Relaxed structures: PtSeTe

Sheets with different numbers of (0001) layers were taken from layered PtSeTe, stacked as in the bulk. Each sheet stands free in vacuum, and its atoms and in-plane lattice relaxed.

PtSeTe (P3m1), relaxed in PBE+D3(BJ) (VASP):
{"group": "P3m1", "cell": {"a": 3.927, "c": 14.766}, "sites": [["Pt", "1b", "1/3", "2/3", 0.3457], ["Pt", "1b", "1/3", "2/3", 0.6598], ["Pt", "1b", "1/3", "2/3", 0.9914], ["Se", "1a", 0, 0, 0.5754], ["Se", "1a", 0, 0, 0.9063], ["Se", "1c", "2/3", "1/3", 0.4308], ["Te", "1a", 0, 0, 0.2534], ["Te", "1c", "2/3", "1/3", 0.0847], ["Te", "1c", "2/3", "1/3", 0.7525]]}

A sheet of PtSeTe (P3m1), 1 layer, relaxed in PBE+D3(BJ) (VASP):
9
Lattice="3.9072 0 0 -1.9536 3.3838 0 0 0 25.6318" pbc="T T F"
Se 0 0 6.436
Pt 0 2.256 7.716
Te 1.954 1.128 9.08
Se 0 0 11.373
Pt 0 2.256 12.639
Te 1.954 1.128 14.025
Te 0 0 16.549
Pt 0 2.256 17.911
Se 1.954 1.128 19.2

A sheet of PtSeTe (P3m1), 2 layers, relaxed in PBE+D3(BJ) (VASP):
18
Lattice="3.9152 0 0 -1.9576 3.3906 0 0 0 40.3977" pbc="T T F"
Se 0 0 6.424
Pt 0 2.26 7.699
Te 1.958 1.13 9.058
Se 0 0 11.353
Pt 0 2.26 12.613
Te 1.958 1.13 13.998
Te 0 0 16.491
Pt 0 2.26 17.862
Se 1.958 1.13 19.13
Se 0 0 21.265
Pt 0 2.26 22.52
Te 1.958 1.13 23.9
Se 0 0 26.171
Pt 0 2.26 27.438
Te 1.958 1.13 28.82
Te 0 0 31.337
Pt 0 2.26 32.696
Se 1.958 1.13 33.978
